Crystal record: Pt3GeSi2 (C222)

Pt3GeSi2 was derived from Pt3PdSi2 (C222; itself made from Pt2Si by substitution) by replacing Pd by Ge.

Structure relaxed by PBEsol in our DFT code.

Computing times, on virtual CPUs of a shared AMD EPYC server
Method | k-points | One run
PBEsol (our DFT code) | 9×9×7 | 46 s on 1 CPU
r2SCAN (our DFT code) | 9×9×7 | 41 s on 1 CPU
OFR2 (VASP) | 9×9×7 | not given
HSE06 (our DFT code) | 7×7×6 | 58 s on 4 CPUs
HSE12s (our DFT code) | 7×7×6 | 61 s on 4 CPUs
One run is the wall time to compute the 6-atom cell from scratch, at fixed geometry with those k-points, plus any analysis of its bands, orbitals and charges, which differs between methods.

The plasma energy is the unscreened one, from the bands' slopes on the Fermi surface, which was sampled on a fine grid of its own, and not on the k-mesh. It is not the plasmon's energy, which is shifted by transitions between bands. Among metals that have been measured, Drude fits to optical data mostly come within 10% of such values for simple and noble metals. They are up to about 40% lower for transition metals and their compounds, and lower still for strongly correlated ones. The mean over directions is a root mean square. Spin-orbit coupling can matter with Pt: in tests on metals with 5d elements, it lowered the plasma energy by 5% typically and 17% at most. The product ρλ of resistivity and mean free path follows from the Fermi surface alone, which was sampled on a fine grid of its own, and not on the k-mesh. It assumes one mean free path λ for all electrons, and gives neither ρ nor λ by itself. The smaller it is, the less resistivity a thin film's or wire's surfaces add. As a guide to real films it is rough: among metals that have been measured, fits to resistivity against thickness match it for some, and are larger for most, at times tenfold. The mean over directions is a harmonic one. Spin-orbit coupling can matter with Pt: in tests on W and Pt, it raised ρλ by 10 to 25%.

The crystal is orthorhombic (C222). Its primitive cell in fractional coordinates:
a, b, c = 4.07, 4.07, 5.755 Å; α, β, γ = 90°, 90°, 91.05°
Si 0 0.5 0.7615
Si 0.5 0 0.2385
Ge 0.5 0.5 0.5
Pt 0.5 0.5 0
Pt 0 0 0
Pt 0 0 0.5

Formation energy (eV/atom): PBEsol gives −0.412
Volume per atom (Å³): PBEsol gives 15.88
Drude plasma energy (mean over directions), in eV: PBEsol gives 6.19
Resistivity times mean free path, ρλ (mean over directions), in 10⁻¹⁶ Ω m²: PBEsol gives 10.4

It has no band gap in PBEsol. The machine-learned potential PET-MAD-S 1.6 has no result, as it relaxes the crystal to another structure.

At 0 K, PBEsol finds almost no stiffness against one strain. AM05 in the program VASP and r2SCAN in our DFT code relax the crystal into a higher symmetry, or very nearly so.